Computed properties of SbAlPAs (Cm)

This crystal was derived from InAlPAs (Cm; itself made from AlAs by substitution) by replacing In by Sb.

How was it computed?
Structure relaxed by r2SCAN in the program VASP. Relaxed separately: PBEsol (VASP) and the machine-learned potential MACE-MPA-0.

Computing times, on virtual CPUs of a shared Intel Xeon server
Method | k-points | One run
r2SCAN (VASP) | 7×4×7 | not given
r2SCAN (GPAW) | 7×4×7 | 15 min on 8 CPUs
PBEsol (VASP) | 7×4×7 | not given
SCAN (VASP) | 7×4×7 | not given
MACE-MPA-0 | n/a | under 1 s on 1 CPU
One run is the wall time to compute the 12-atom cell from scratch, at fixed geometry with those k-points, plus any analysis of its bands, orbitals and charges, which differs between methods.

The cell's proportions changed by 34% as it relaxed. A machine-learned potential finds that this structure, once disturbed, distorts and gains at least 21 meV per atom. The formation energy's elemental references include orthorhombic P. The density of states is a broadened average over interpolated bands, and can be 20% or more from the value at the Fermi level itself.

What does the calculation predict?
Property | Method and value
Formation energy (eV/atom) | r2SCAN gives −0.138, PBEsol gives −0.057, MACE-MPA-0 gives −0.097
Volume per atom (Å³) | r2SCAN gives 24.87, PBEsol gives 23.95, MACE-MPA-0 gives 25.24
Density of states within 0.4 eV of E_F (states/eV per atom) | r2SCAN gives 0.16, PBEsol gives 0.19

It has no band gap in r2SCAN.

What is known of its stability?
At 0 K, MACE-MPA-0 finds almost no stiffness against one strain.

Where are the atoms?
data_SbAlPAs
_symmetry_space_group_name_H-M 'Cm'
_symmetry_Int_Tables_number 8
_cell_length_a 19.71
_cell_length_b 3.96
_cell_length_c 8.223
_cell_angle_alpha 90
_cell_angle_beta 111.59
_cell_angle_gamma 90
loop_
_atom_site_label
_atom_site_fract_x
_atom_site_fract_y
_atom_site_fract_z
Al1 0.3415 0 0.0286
Al2 0.9915 0 0.4459
Al3 0.3326 0 0.5284
P1 0.5815 0 0.1393
P2 0.557 0 0.5738
P3 0.899 0 0.5666
As1 0.256 0 0.7092
As2 0.9204 0 0.1147
As3 0.2615 0 0.2016
Sb1 0.0092 0 0.9334
Sb2 0.671 0 0.5024
Sb3 0.6788 0 0.006